Relaxed structures: AgAuTe

In AgAuTe, every Te atom was replaced by S or Se. Each began in the structure of AgAuTe, and the atoms and the lattice relaxed within its symmetry.

AgAuTe (Fddd), unstable to distortion according to a learned potential, relaxed in PBE+D3(BJ) (CP2K):
{"group": "Fddd", "origin": 2, "cell": {"a": 10.026, "b": 11.093, "c": 11.31}, "sites": [["Ag", "16f", 0.125, 0.3137, 0.625], ["Au", "16c", 0, 0, 0], ["Te", "16e", 0.0761, 0.375, 0.875]]}

AgAuS (Fddd), unstable to distortion according to a learned potential, relaxed in PBE+D3(BJ) (CP2K):
{"group": "Fddd", "origin": 2, "cell": {"a": 9.554, "b": 10.082, "c": 10.284}, "sites": [["Ag", "16g", 0.125, 0.125, 0.2799], ["Au", "16d", 0, 0, 0.5], ["S", "16e", 0.0954, 0.375, 0.375]]}

AgAuSe (Fddd), unstable to distortion according to a learned potential, relaxed in PBE+D3(BJ) (CP2K):
{"group": "Fddd", "origin": 2, "cell": {"a": 8.803, "b": 10.403, "c": 11.725}, "sites": [["Ag", "16g", 0.125, 0.125, 0.307], ["Au", "16d", 0, 0, 0.5], ["Se", "16e", 0.0779, 0.375, 0.375]]}

AgAuSe (Fddd), held on the lattice of AgAuTe, relaxed in PBEsol (VASP):
{"group": "Fddd", "origin": 2, "cell": {"a": 10.005, "b": 10.931, "c": 11.164}, "sites": [["Ag", "16f", 0.125, 0.3022, 0.625], ["Au", "16c", 0, 0, 0], ["Se", "16e", 0.0977, 0.375, 0.875]]}

AgAuSe (Fddd), held on the lattice of AgAuTe, relaxed in PBE+D3(BJ) (CP2K):
{"group": "Fddd", "origin": 2, "cell": {"a": 10.026, "b": 11.093, "c": 11.309}, "sites": [["Ag", "16f", 0.125, 0.3015, 0.625], ["Au", "16c", 0, 0, 0], ["Se", "16e", 0.0961, 0.375, 0.875]]}
